Relaxed structures: WMoO6

A uniaxial stress strained WMoO6 along [100]. Positive strain is tensile. The atoms and the rest of the lattice relaxed, so that the only stress is the imposed one.

WMoO6 (P4/n), -2% uniaxial strain along [100], relaxed in PBEsol (VASP):
{"group": "P2/c", "cell": {"a": 5.106, "b": 7.967, "c": 7.3, "beta": 134.37}, "sites": [["Mo", "2f", 0.5, 0.2112, 0.25], ["O", "2f", 0.5, 0.0058, 0.75], ["O", "2f", 0.5, 0.4932, 0.25], ["O", "4g", 0.0022, 0.2477, 0.9457], ["O", "4g", 0.3891, 0.2491, 0.4442], ["W", "2f", 0.5, 0.287, 0.75]]}

WMoO6 (P4/n), -1% uniaxial strain along [100], relaxed in PBEsol (VASP):
{"group": "P2/c", "cell": {"a": 5.158, "b": 7.954, "c": 7.334, "beta": 134.69}, "sites": [["Mo", "2f", 0.5, 0.212, 0.25], ["O", "2f", 0.5, 0.0055, 0.75], ["O", "2f", 0.5, 0.4936, 0.25], ["O", "4g", 0.0017, 0.2481, 0.9491], ["O", "4g", 0.3966, 0.2487, 0.4477], ["W", "2f", 0.5, 0.2863, 0.75]]}

WMoO6 (P4/n), +1% uniaxial strain along [100], relaxed in PBEsol (VASP):
{"group": "P2/c", "cell": {"a": 5.213, "b": 7.93, "c": 7.407, "beta": 134.72}, "sites": [["Mo", "2f", 0.5, 0.2136, 0.75], ["O", "2f", 0.5, 0.0048, 0.25], ["O", "2f", 0.5, 0.4943, 0.75], ["O", "4g", 0.0014, 0.2482, 0.4588], ["O", "4g", 0.4164, 0.2486, 0.9575], ["W", "2f", 0.5, 0.2847, 0.25]]}

WMoO6 (P4/n), +2% uniaxial strain along [100], relaxed in PBEsol (VASP):
{"group": "P2/c", "cell": {"a": 5.218, "b": 7.919, "c": 7.447, "beta": 134.47}, "sites": [["Mo", "2f", 0.5, 0.2144, 0.75], ["O", "2f", 0.5, 0.0044, 0.25], ["O", "2f", 0.5, 0.4946, 0.75], ["O", "4g", 0.0007, 0.248, 0.4656], ["O", "4g", 0.4306, 0.2488, 0.9643], ["W", "2f", 0.5, 0.2839, 0.25]]}

WMoO6 (P4/n), +2% uniaxial strain along [100], other dimensions held, relaxed in PBEsol (VASP):
{"group": "P2/c", "cell": {"a": 5.211, "b": 7.941, "c": 7.443, "beta": 134.43}, "sites": [["Mo", "2f", 0.5, 0.2139, 0.25], ["O", "2f", 0.5, 0.0041, 0.75], ["O", "2f", 0.5, 0.4949, 0.25], ["O", "4g", 0.0019, 0.2488, 0.0362], ["O", "4g", 0.4293, 0.2479, 0.965], ["W", "2f", 0.5, 0.2844, 0.75]]}
